Crystal record: MgSnGe2O4 (Amm2)

MgSnGe2O4 was built from MgSn3O4 (Amm2; itself made from SnO by substitution) by replacing 66.7% of the Sn by Ge in an ordered pattern.

Our DFT code relaxed the cell in rVV10, with our DFT code's soft PAW datasets, plane waves to 420 eV, Gaussian smearing of 0.02 eV. That geometry also served for the hybrid PBE0 (VASP) and r2SCAN (VASP).

Computing times, on virtual CPUs of a shared Intel Xeon (Granite Rapids) server
Method | k-points | One run
rVV10 (our DFT code) | 6×4×4 | 70 s on 1 CPU
r2SCAN (VASP) | 6×4×4 | not given
PBE0 (VASP) | 4×2×2 | not given
One run is the wall time to compute the 8-atom cell from scratch, at fixed geometry with those k-points, plus any analysis of its bands, orbitals and charges, which differs between methods.

A machine-learned potential finds that this structure, once disturbed, distorts and gains at least 61 meV per atom. The geometry comes from the rVV10 functional, which tends to make lattice constants too large, by up to about 3%.

The crystal is orthorhombic (Amm2). Its primitive cell in POSCAR format:
MgSnGe2O4
1.0
3.9802 0 0
0 3.5956 4.6421
0 -3.5956 4.6421
O Mg Ge Sn
4 1 2 1
Direct
0.5 0.2437 0.2437
0 0.5222 0.9942
0.5 0.7249 0.7249
0 0.9942 0.5222
0 0.2043 0.2043
0.5 0.612 0.0887
0.5 0.0887 0.612
0 0.61 0.61

Property | Method and value
Band gap (eV) | rVV10 gives 1.26, PBE0 gives 2.81, r2SCAN gives 1.57
Formation energy (eV/atom) | rVV10 gives −1.567
Volume per atom (Å³) | rVV10 gives 16.61
Harmonic-mean electron mass (m_e) | rVV10 gives 0.544, r2SCAN gives 0.519
Harmonic-mean hole mass (m_e) | rVV10 gives 1.40

In rVV10 the gap is indirect; the valence edge is mainly O p and Ge s. LDA in the program VASP disagrees on the volume per atom, giving 14.90 Å³.

At 0 K, rVV10 finds it unstable, with imaginary vibration at the zone centre (down to 104i cm⁻¹).